Relaxed structures: PbSnS2

Films of PbSnS2 with (010) faces were cut to different thicknesses. Each has the bulk's composition, and bare surfaces. Indices refer to the conventional cell of the ordered crystal (P2/c). On the cubic axes of the simpler crystal in which Sn and Pb aren't told apart, (010) is of the type {110}. The in-plane lattice was held at the bulk's, and all atoms relaxed.

PbSnS2 (C2/m), relaxed in r2SCAN:
{"group": "C2/m", "cell": {"a": 7.221, "b": 4.17, "c": 7.223, "beta": 109.45}, "sites": [["Pb", "2c", 0, 0, 0.5], ["S", "4i", 0.2472, 0, 0.2416], ["Sn", "2b", 0, 0.5, 0]]}

PbSnS2 (started in C2/m), relaxed in PBEsol (doubtful: it relaxed to a cell whose proportions differ from the given one's by over 8%):
{"group": "R-3m", "cell": {"a": 4.112, "c": 20.17}, "sites": [["Pb", "3a", 0, 0, 0], ["S", "6c", 0, 0, 0.247], ["Sn", "3b", 0, 0, 0.5]]}

The (010) surface of PbSnS2 (C2/m), 4.1 Å film, relaxed in r2SCAN:
8
Lattice="7.2214 -0.0004 0 -2.4047 6.8112 0 0 0 15.0481" pbc="T T F"
Pb 0.603 3.405 6.448
Sn 5.416 0 6.492
S 2.984 1.642 6.912
S -1.778 5.169 6.912
S 6.595 1.642 8.136
S 1.832 5.169 8.136
Sn 1.805 0 8.556
Pb 4.214 3.405 8.6

The (010) surface of PbSnS2 (C2/m), 4.1 Å film, relaxed in PBEsol:
8
Lattice="7.1213 0.0001 0 -2.3709 6.7236 0 0 0 15.0481" pbc="T T F"
Sn 5.341 0 6.507
Pb 0.595 3.362 6.467
S 2.952 1.623 6.88
S -1.762 5.1 6.88
S 6.512 1.624 8.168
S 1.799 5.1 8.168
Sn 1.78 0 8.541
Pb 4.156 3.362 8.581

The (010) surface of PbSnS2 (C2/m), 8.2 Å film, relaxed in r2SCAN:
16
Lattice="7.2214 -0.0004 0 -2.4047 6.8112 0 0 0 19.1603" pbc="T T F"
Pb 0.603 3.405 6.204
Sn 5.416 0 6.324
S 2.996 1.638 6.652
S -1.79 5.173 6.652
S 6.621 1.683 7.949
S 1.806 5.128 7.949
Sn 1.805 0 8.299
Pb 4.214 3.405 8.39
Pb 0.603 3.405 10.77
Sn 5.416 0 10.862
S 3.01 1.683 11.212
S -1.804 5.128 11.212
S 6.607 1.638 12.508
S 1.82 5.172 12.508
Sn 1.805 0 12.836
Pb 4.214 3.405 12.956

The (010) surface of PbSnS2 (C2/m), 8.2 Å film, relaxed in PBEsol:
16
Lattice="7.1213 0.0001 0 -2.3709 6.7236 0 0 0 19.1603" pbc="T T F"
Pb 0.595 3.362 6.352
Sn 5.341 0 6.467
S 2.957 1.615 6.705
S -1.768 5.109 6.705
S -0.585 1.659 8.122
S 1.775 5.065 8.122
Sn 1.78 0 8.391
Pb 4.156 3.362 8.46
Pb 0.595 3.362 10.701
Sn 5.341 0 10.77
S 2.975 1.659 11.038
S -1.786 5.065 11.038
S 6.518 1.615 12.455
S 1.793 5.109 12.455
Sn 1.78 0 12.693
Pb 4.156 3.362 12.808

The (010) surface of PbSnS2 (C2/m), 12.3 Å film, relaxed in r2SCAN:
24
Lattice="7.2214 -0.0004 0 -2.4047 6.8112 0 0 0 23.2725" pbc="T T F"
Pb 0.603 3.405 6.058
Sn 5.416 0 6.164
S 2.995 1.64 6.458
S -1.789 5.171 6.458
S 6.615 1.674 7.804
S 1.812 5.137 7.804
Sn 1.805 0 8.111
Pb 4.214 3.405 8.21
Pb 0.603 3.405 10.525
Sn 5.416 0 10.687
S 3.019 1.677 10.942
S 5.408 5.133 10.942
S -0.591 1.678 12.33
S 1.797 5.133 12.33
Sn 1.805 0 12.585
Pb 4.214 3.405 12.747
Pb 0.603 3.405 15.063
Sn 5.416 0 15.161
S 3.004 1.674 15.468
S -1.798 5.137 15.468
S 6.606 1.639 16.814
S 1.822 5.171 16.814
Sn 1.805 0 17.109
Pb 4.214 3.405 17.215

The (010) surface of PbSnS2 (C2/m), 12.3 Å film, relaxed in PBEsol:
24
Lattice="7.1213 0.0001 0 -2.3709 6.7236 0 0 0 23.2725" pbc="T T F"
Pb 0.595 3.362 6.341
Sn 5.341 0 6.435
S 2.958 1.617 6.602
S -1.768 5.107 6.602
S 6.529 1.646 8.12
S 1.782 5.078 8.12
Sn 1.78 0 8.305
Pb 4.156 3.362 8.378
Pb 0.595 3.362 10.584
Sn 5.341 0 10.702
S 2.977 1.642 10.851
S -1.788 5.081 10.851
S 6.538 1.642 12.422
S 1.773 5.081 12.422
Sn 1.78 0 12.571
Pb 4.156 3.362 12.689
Pb 0.595 3.362 14.894
Sn 5.341 0 14.968
S 2.968 1.646 15.152
S -1.778 5.078 15.152
S 6.519 1.617 16.67
S 1.792 5.107 16.67
Sn 1.78 0 16.837
Pb 4.156 3.362 16.931

The (010) surface of PbSnS2 (C2/m), 16.4 Å film, relaxed in r2SCAN:
32
Lattice="7.2214 -0.0004 0 -2.4047 6.8112 0 0 0 27.3846" pbc="T T F"
Pb 0.603 3.405 5.925
Sn 5.416 0 6.036
S 2.996 1.639 6.304
S -1.79 5.172 6.304
S 6.617 1.676 7.679
S 1.81 5.134 7.679
Sn 1.805 0 7.96
Pb 4.214 3.405 8.061
Pb 0.603 3.405 10.379
Sn 5.416 0 10.531
S 3.018 1.678 10.751
S -1.812 5.133 10.751
S 6.624 1.668 12.196
S 1.804 5.143 12.196
Sn 1.805 0 12.407
Pb 4.214 3.405 12.575
Pb 0.603 3.405 14.81
Sn 5.416 0 14.977
S 3.013 1.668 15.188
S -1.807 5.143 15.188
S -0.592 1.678 16.634
S 1.798 5.133 16.634
Sn 1.805 0 16.854
Pb 4.214 3.405 17.006
Pb 0.603 3.405 19.324
Sn 5.416 0 19.424
S 3.006 1.676 19.705
S -1.8 5.135 19.705
S 6.607 1.638 21.081
S 1.82 5.172 21.081
Sn 1.805 0 21.349
Pb 4.214 3.405 21.459

The (010) surface of PbSnS2 (C2/m), 16.4 Å film, relaxed in PBEsol:
32
Lattice="7.1213 0.0001 0 -2.3709 6.7236 0 0 0 27.3846" pbc="T T F"
Pb 0.595 3.362 6.33
Sn 5.341 0 6.429
S 2.961 1.615 6.545
S -1.771 5.109 6.545
S 6.531 1.649 8.124
S 1.78 5.075 8.124
Sn 1.78 0 8.258
Pb 4.156 3.362 8.334
Pb 0.595 3.362 10.552
Sn 5.341 0 10.652
S 2.976 1.642 10.756
S -1.787 5.081 10.756
S 6.53 1.628 12.415
S 1.781 5.095 12.415
Sn 1.78 0 12.514
Pb 4.156 3.362 12.62
Pb 0.595 3.362 14.765
Sn 5.341 0 14.871
S 2.969 1.628 14.97
S -1.779 5.095 14.97
S 6.537 1.642 16.628
S 1.774 5.082 16.628
Sn 1.78 0 16.733
Pb 4.156 3.362 16.833
Sn 5.341 0 19.127
Pb 0.595 3.362 19.051
S 2.971 1.649 19.261
S -1.781 5.075 19.261
S 6.521 1.615 20.84
S 1.79 5.109 20.84
Sn 1.78 0 20.955
Pb 4.156 3.362 21.054
